Relaxed structures: LaNiO3

The amount of Ru in LaNiO3 was varied, by putting it in place of one Ni atom in cells of 40 and 20 atoms. In each cell the atoms and the lattice relaxed.

LaNiO3 (R-3c), spin-polarized, relaxed in HSEsol:
{"group": "R-3c", "cell": {"a": 5.399, "c": 12.951}, "sites": [["La", "6a", 0, 0, 0.25], ["Ni", "6b", 0, 0, 0], ["O", "18e", 0, 0.4504, 0.25]]}

Ru substituting for Ni in LaNiO3 (R-3c), 12.5% Ru, spin-polarized, relaxed in r2SCAN:
{"group": "R-3", "cell": {"a": 11.025, "c": 13.182}, "sites": [["La", "6c", 0, 0, 0.2541], ["La", "18f", 0.0097, 0.5071, 0.2491], ["Ni", "3b", 0, 0, 0.5], ["Ni", "9d", 0, 0.5, 0.5], ["Ni", "9e", 0, 0.5, 0], ["O", "18f", 0.0027, 0.2809, 0.7442], ["O", "18f", 0.006, 0.2228, 0.2468], ["O", "18f", 0.0452, 0.1626, 0.917], ["O", "18f", 0.0606, 0.8947, 0.4177], ["Ru", "3a", 0, 0, 0]]}

Ru substituting for Ni in LaNiO3 (R-3c), 12.5% Ru, spin-polarized, relaxed in PBEsol (doubtful):
{"group": "R-3", "cell": {"a": 10.897, "c": 13.032}, "sites": [["La", "6c", 0, 0, 0.2517], ["La", "18f", 0.0135, 0.5098, 0.2502], ["Ni", "3b", 0, 0, 0.5], ["Ni", "9d", 0, 0.5, 0.5], ["Ni", "9e", 0, 0.5, 0], ["O", "18f", 0.0064, 0.226, 0.244], ["O", "18f", 0.0082, 0.28, 0.7411], ["O", "18f", 0.0409, 0.1642, 0.9144], ["O", "18f", 0.0702, 0.9031, 0.4172], ["Ru", "3a", 0, 0, 0]]}

Ru substituting for Ni in LaNiO3 (R-3c), 12.5% Ru, spin-polarized, relaxed in r2SCAN+rVV10:
{"group": "R-3", "cell": {"a": 10.99, "c": 13.136}, "sites": [["La", "6c", 0, 0, 0.2541], ["La", "18f", 0.0095, 0.5067, 0.249], ["Ni", "3b", 0, 0, 0.5], ["Ni", "9d", 0, 0.5, 0.5], ["Ni", "9e", 0, 0.5, 0], ["O", "18f", 0.0019, 0.28, 0.7444], ["O", "18f", 0.0063, 0.2237, 0.2471], ["O", "18f", 0.0465, 0.1631, 0.9169], ["O", "18f", 0.0604, 0.8951, 0.4178], ["Ru", "3a", 0, 0, 0]]}

Ru substituting for Ni in LaNiO3 (R-3c), 12.5% Ru, spin-polarized, relaxed in HSE06:
{"group": "R-3", "cell": {"a": 11.045, "c": 13.166}, "sites": [["La", "6c", 0, 0, 0.2553], ["La", "18f", 0.0077, 0.5074, 0.2484], ["Ni", "3b", 0, 0, 0.5], ["Ni", "9d", 0, 0.5, 0.5], ["Ni", "9e", 0, 0.5, 0], ["O", "18f", 0.0021, 0.7201, 0.2577], ["O", "18f", 0.0119, 0.2243, 0.2477], ["O", "18f", 0.0439, 0.1609, 0.9178], ["O", "18f", 0.0498, 0.8927, 0.4203], ["Ru", "3a", 0, 0, 0]]}

Ru substituting for Ni in LaNiO3 (R-3c), 12.5% Ru, spin-polarized, relaxed in HSEsol:
{"group": "R-3", "cell": {"a": 10.925, "c": 13.045}, "sites": [["La", "6c", 0, 0, 0.2545], ["La", "18f", 0.0087, 0.5076, 0.2488], ["Ni", "3b", 0, 0, 0.5], ["Ni", "9d", 0, 0.5, 0.5], ["Ni", "9e", 0, 0.5, 0], ["O", "18f", 0.001, 0.7215, 0.2584], ["O", "18f", 0.0121, 0.2263, 0.2472], ["O", "18f", 0.0452, 0.1616, 0.9175], ["O", "18f", 0.0544, 0.8963, 0.4201], ["Ru", "3a", 0, 0, 0]]}

Ru substituting for Ni in LaNiO3 (R-3c), 25% Ru, spin-polarized, relaxed in r2SCAN:
{"group": "P-1", "cell": {"a": 5.477, "b": 5.511, "c": 9.545, "alpha": 90.24, "beta": 106.58, "gamma": 118.96}, "sites": [["La", "2i", 0.2485, 0.6336, 0.8543], ["La", "2i", 0.2643, 0.1304, 0.3939], ["Ni", "1g", 0, 0.5, 0.5], ["Ni", "2i", 0.4884, 0.7362, 0.2476], ["O", "2i", 0.1589, 0.7871, 0.115], ["O", "2i", 0.1765, 0.3089, 0.6264], ["O", "2i", 0.2718, 0.3276, 0.1558], ["O", "2i", 0.2722, 0.5874, 0.3931], ["O", "2i", 0.3045, 0.8718, 0.6432], ["O", "2i", 0.3088, 0.1274, 0.9077], ["Ru", "1a", 0, 0, 0]]}

Ru substituting for Ni in LaNiO3 (R-3c), 25% Ru, spin-polarized, relaxed in PBEsol (doubtful):
{"group": "P-1", "cell": {"a": 5.433, "b": 5.446, "c": 9.416, "alpha": 73.3, "beta": 73.36, "gamma": 61.1}, "sites": [["La", "2i", 0.1087, 0.6329, 0.6421], ["La", "2i", 0.3716, 0.8704, 0.8904], ["Ni", "1c", 0, 0.5, 0], ["Ni", "2i", 0.2566, 0.7408, 0.2513], ["O", "2i", 0.0527, 0.69, 0.1249], ["O", "2i", 0.0974, 0.1169, 0.5971], ["O", "2i", 0.1541, 0.1348, 0.1381], ["O", "2i", 0.3712, 0.336, 0.3438], ["O", "2i", 0.3823, 0.4089, 0.893], ["O", "2i", 0.4565, 0.7878, 0.3795], ["Ru", "1f", 0.5, 0, 0.5]]}

Ru substituting for Ni in LaNiO3 (R-3c), 25% Ru, spin-polarized, relaxed in r2SCAN+rVV10:
{"group": "P-1", "cell": {"a": 5.45, "b": 5.468, "c": 9.535, "alpha": 90.52, "beta": 106.52, "gamma": 118.83}, "sites": [["La", "2i", 0.2472, 0.6304, 0.8561], ["La", "2i", 0.2627, 0.1298, 0.3924], ["Ni", "1g", 0, 0.5, 0.5], ["Ni", "2i", 0.4912, 0.7391, 0.2481], ["O", "2i", 0.1648, 0.7903, 0.1163], ["O", "2i", 0.1795, 0.3101, 0.6258], ["O", "2i", 0.2664, 0.3288, 0.1574], ["O", "2i", 0.2803, 0.6022, 0.3955], ["O", "2i", 0.29, 0.8645, 0.6442], ["O", "2i", 0.3114, 0.1354, 0.9086], ["Ru", "1a", 0, 0, 0]]}
